Relaxed structures: Ag3PSe4

The amount of Au in Ag3PSe4 was varied, by putting it in place of one Ag atom (site 1 of 2) in cells of 32 and 16 atoms. In each cell the atoms and the lattice relaxed.

Ag3PSe4 (Pmn21), relaxed in GAM (VASP) (doubtful: this method may have relaxed the cell to another structure than the given one):
{"group": "Pmn2_1", "cell": {"a": 8.448, "b": 7.408, "c": 7.101}, "sites": [["Ag", "2a", 0, 0.8583, 0.9799], ["Ag", "4b", 0.2387, 0.6899, 0.4524], ["P", "2a", 0, 0.1861, 0.4694], ["Se", "2a", 0, 0.1918, 0.1584], ["Se", "2a", 0, 0.9082, 0.5845], ["Se", "4b", 0.2156, 0.3299, 0.5702]]}

Au substituting for Ag (site 1 of 2) in Ag3PSe4 (Pmn21), 8.33% Au, relaxed in r2SCAN (our DFT code):
32
Lattice="0 7.315 -6.6404 0 -7.3851 -6.7175 -7.9296 0.035 6.679" pbc="T T T"
Se 0 -0.478 -10.902
P 0 1.413 -9.727
Ag -1.599 -2.104 -9.637
Se 0 -5.982 -7.543
Se -3.97 0.479 -7.471
Se 0 1.163 -7.5
Au 0 -1.449 -7.156
Se -2.193 -2.712 -7.099
Se -2.186 4.663 -7.035
Ag 0 6.127 -7.048
P -3.965 -1.483 -6.423
Ag -2.324 -5.336 -6.172
Ag -2.283 2.019 -6.197
Ag -5.606 2.014 -6.133
Se -3.952 -1.414 -4.199
Se 0 -0.429 -4.187
Se -3.978 5.936 -4.161
Ag -3.966 -6.191 -3.701
Se -6.134 -4.684 -3.733
Se -1.79 -4.688 -3.675
Ag -3.964 1.159 -3.662
Se -1.795 2.666 -3.695
Se -6.14 2.663 -3.636
P 0 1.491 -3.051
Ag -6.331 -2.069 -2.958
Ag -1.582 -2.036 -2.893
Ag -6.347 5.314 -2.855
Se -3.96 0.514 -0.792
Se -5.737 -2.677 -0.42
Se -5.743 4.698 -0.356
P -3.965 -1.448 0.256
Ag -5.647 2.054 0.482

Au substituting for Ag (site 1 of 2) in Ag3PSe4 (Pmn21), 8.33% Au, relaxed in PBEsol (our DFT code):
32
Lattice="0 7.2386 -6.5068 0 -7.2998 -6.5734 -7.822 0.0306 6.5401" pbc="T T T"
Se 0 -0.501 -10.71
P 0 1.394 -9.519
Ag -1.564 -2.081 -9.423
Se -3.909 0.49 -7.373
Se 0 -5.92 -7.307
Se 0 1.18 -7.27
Au 0 -1.38 -6.99
Se -2.14 -2.704 -6.934
Se -2.124 4.593 -6.887
Ag 0 6.057 -6.932
P -3.914 -1.461 -6.277
Ag -2.321 -5.267 -6.065
Ag -2.291 2.015 -6.076
Ag -5.501 2.002 -6.032
Se 0 -0.458 -4.161
Se -3.904 -1.387 -4.037
Se -3.918 5.883 -4.004
Ag -3.916 -6.103 -3.666
Se -6.029 -4.612 -3.644
Se -1.791 -4.618 -3.601
Ag -3.906 1.166 -3.633
Se -6.031 2.651 -3.568
Se -1.793 2.657 -3.611
P 0 1.457 -2.978
Ag -6.258 -2.051 -2.883
Ag -1.55 -2.028 -2.85
Ag -6.272 5.241 -2.817
Se -3.913 0.52 -0.833
Se -5.682 -2.673 -0.394
Se -5.698 4.623 -0.347
P -3.908 -1.431 0.264
Ag -5.531 2.045 0.464

Au substituting for Ag (site 1 of 2) in Ag3PSe4 (Pmn21), 8.33% Au, relaxed in GAM (VASP) (doubtful: this method may have relaxed the cell to another structure than the given one):
32
Lattice="0 7.485 -7.1305 0 -7.4576 -7.1041 -8.3174 -0.0137 7.1173" pbc="T T T"
Se 0 -0.563 -11.376
Ag -1.912 -2.25 -10.39
P 0 1.445 -10.425
Se 0 -5.962 -8.22
Se 0 1.207 -8.245
Se -2.391 -2.54 -7.658
Se -4.091 0.708 -7.688
Au 0 -1.763 -7.246
Ag 0 6.497 -7.073
P -4.145 -1.334 -6.867
Ag -2.008 2.377 -6.767
Ag -2.208 -5.212 -6.653
Ag -6.109 2.259 -6.667
Se -4.127 -1.398 -4.67
Se -4.191 6.073 -4.683
Se 0 -0.545 -4.27
Se -1.815 -4.932 -3.969
Se -6.503 2.539 -3.983
Se -1.817 2.53 -4.038
Ag -4.167 -6.396 -3.373
Ag -4.15 1.075 -3.386
Ag -6.405 -2.264 -3.273
P 0 1.445 -3.327
Ag -1.858 -2.219 -3.202
Ag -6.459 5.252 -3.215
Se -4.226 0.694 -0.571
Se -5.926 -2.554 -0.541
Se -2.383 -2.443 -0.499
Se -5.934 5.028 -0.512
P -4.173 -1.348 0.25
Ag -6.309 2.363 0.351
Se -6.501 2.517 3.08

Au substituting for Ag (site 1 of 2) in Ag3PSe4 (Pmn21), 8.33% Au, relaxed in HSE06 (our DFT code) (doubtful: this method may have relaxed the cell to another structure than the given one):
32
Lattice="0 7.2779 -6.8453 0 -7.2792 -6.8494 -8.0494 0.0007 6.8474" pbc="T T T"
Se 0 -0.572 -11.049
P 0 1.389 -10.015
Ag -1.716 -2.176 -9.895
Se 0 -5.823 -7.822
Se 0 1.167 -7.797
Se -3.974 0.683 -7.475
Se -2.259 -2.572 -7.321
Au 0 -1.44 -7.254
Ag 0 6.239 -6.964
P -4.019 -1.35 -6.612
Ag -2.05 2.261 -6.464
Ag -2.174 -5.164 -6.348
Ag -5.875 2.114 -6.346
Se -4.052 -1.419 -4.401
Se -3.998 5.86 -4.399
Se 0 -0.535 -4.225
Se -6.229 -4.75 -3.863
Se -1.82 2.529 -3.861
Se -1.816 -4.752 -3.785
Se -6.234 2.527 -3.783
Ag -4.045 -6.261 -3.358
Ag -4.005 1.017 -3.356
P 0 1.42 -3.196
Ag -1.768 -2.089 -3.088
Ag -6.282 5.19 -3.086
Ag -6.333 -2.175 -3.047
Se -4.075 0.684 -0.627
Se -5.79 -2.572 -0.473
Se -2.232 -2.458 -0.504
Se -5.818 4.821 -0.502
P -4.03 -1.349 0.235
Ag -5.999 2.262 0.383

Au substituting for Ag (site 1 of 2) in Ag3PSe4 (Pmn21), 16.7% Au, relaxed in r2SCAN (our DFT code):
16
Lattice="0 0.0713 6.6799 0 -7.3497 -0.0786 7.9169 0 0" pbc="T T T"
P 3.958 -1.416 0.246
Ag 2.26 -5.303 0.484
Ag 5.657 -5.303 0.484
Se 0 -0.334 2.431
Se 3.958 -1.361 2.469
Ag 3.958 -6.146 2.965
Se 1.793 -4.617 2.981
Se 6.124 -4.617 2.981
P 0 -5.822 3.576
Ag 1.566 -1.982 3.702
Ag 6.351 -1.982 3.702
Se 3.958 -6.723 5.83
Se 0 -6.068 5.804
Se 2.197 -2.59 6.24
Se 5.72 -2.59 6.24
Au 0 -1.335 6.186

Au substituting for Ag (site 1 of 2) in Ag3PSe4 (Pmn21), 16.7% Au, relaxed in PBEsol (our DFT code):
16
Lattice="0 0.0601 6.5414 0 -7.2639 -0.0655 7.8195 0 0" pbc="T T T"
P 3.91 -1.408 0.255
Ag 2.274 -5.235 0.461
Ag 5.545 -5.235 0.461
Se 0 -0.381 2.333
Se 3.91 -1.341 2.494
Ag 3.91 -6.056 2.864
Se 1.792 -4.554 2.922
Se 6.028 -4.554 2.922
P 0 -5.776 3.515
Ag 1.541 -1.972 3.635
Ag 6.278 -1.972 3.635
Se 3.91 -6.652 5.661
Se 0 -5.981 5.768
Se 2.143 -2.601 6.125
Se 5.677 -2.601 6.125
Au 0 -1.281 6.068

Au substituting for Ag (site 1 of 2) in Ag3PSe4 (Pmn21), 16.7% Au, relaxed in GAM (VASP) (doubtful: this method may have relaxed the cell to another structure than the given one):
16
Lattice="0 -0.0108 7.0814 0 -7.544 0.009 8.207 0 0" pbc="T T T"
P 4.103 -1.315 0.291
Ag 1.997 -5.225 0.478
Ag 6.21 -5.225 0.478
Se 4.103 -1.413 2.476
Se 0 -0.401 2.687
Se 1.814 -4.915 3.182
Se 6.393 -4.915 3.182
Ag 4.103 -6.471 3.757
P 0 -6.044 3.832
Ag 1.688 -2.194 3.807
Ag 6.519 -2.194 3.807
Se 0 -6.352 6.004
Se 2.399 -2.571 6.524
Se 5.808 -2.571 6.524
Se 4.103 -6.836 6.575
Au 0 -1.801 6.841

Au substituting for Ag (site 1 of 2) in Ag3PSe4 (Pmn21), 16.7% Au, relaxed in HSE06 (our DFT code) (doubtful: this method may have relaxed the cell to another structure than the given one):
16
Lattice="0 0.0268 6.8075 0 -7.3182 -0.0315 7.9941 0 0" pbc="T T T"
P 3.997 -1.335 0.247
Ag 2.07 -5.134 0.473
Ag 5.924 -5.134 0.473
Se 3.997 -1.411 2.455
Se 0 -0.431 2.523
Se 1.814 -4.715 3.05
Se 6.18 -4.715 3.05
Ag 3.997 -6.281 3.437
P 0 -5.864 3.651
Ag 1.636 -2.075 3.72
Ag 6.358 -2.075 3.72
Se 0 -6.096 5.871
Se 3.997 -6.596 6.173
Se 2.253 -2.531 6.297
Se 5.742 -2.531 6.297
Au 0 -1.391 6.346
